Relaxed structures: Pt2Sn3

One point defect at a time was put into Pt2Sn3: Sn vacancy (10-fold site); Sn vacancy (6-fold site); Sn-on-Pt antisite. The perfect cell has 30 atoms. Its lattice was held, and the atoms relaxed.

A neutral Sn vacancy (10-fold site) in Pt2Sn3 (P63/mmc), 30-atom cell, relaxed in PBEsol (VASP):
{"group": "P31m", "cell": {"a": 7.546, "c": 13.001}, "sites": [["Pt", "1a", 0, 0, 0.6367], ["Pt", "1a", 0, 0, 0.8447], ["Pt", "2b", "1/3", "2/3", 0.6456], ["Pt", "2b", "1/3", "2/3", 0.8605], ["Pt", "3c", 0, 0.6564, 0.1452], ["Pt", "3c", 0, 0.6639, 0.3557], ["Sn", "1a", 0, 0, 0.4259], ["Sn", "2b", "1/3", "2/3", 0.0696], ["Sn", "2b", "1/3", "2/3", 0.4258], ["Sn", "3c", 0, 0.322, 0.2424], ["Sn", "3c", 0, 0.3397, 0.754], ["Sn", "3c", 0, 0.6649, 0.5708], ["Sn", "3c", 0, 0.6892, 0.938]]}

A neutral Sn-on-Pt antisite in Pt2Sn3 (P63/mmc), 30-atom cell, relaxed in PBEsol (VASP):
{"group": "P31m", "cell": {"a": 7.546, "c": 13.001}, "sites": [["Pt", "1a", 0, 0, 0.348], ["Pt", "2b", "1/3", "2/3", 0.1466], ["Pt", "2b", "1/3", "2/3", 0.3637], ["Pt", "3c", 0, 0.3315, 0.6431], ["Pt", "3c", 0, 0.3369, 0.8549], ["Sn", "1a", 0, 0, 0.1445], ["Sn", "1a", 0, 0, 0.5716], ["Sn", "1a", 0, 0, 0.9111], ["Sn", "2b", "1/3", "2/3", 0.5731], ["Sn", "2b", "1/3", "2/3", 0.925], ["Sn", "3c", 0, 0.3269, 0.431], ["Sn", "3c", 0, 0.351, 0.0666], ["Sn", "3c", 0, 0.6433, 0.2611], ["Sn", "3c", 0, 0.6644, 0.746]]}
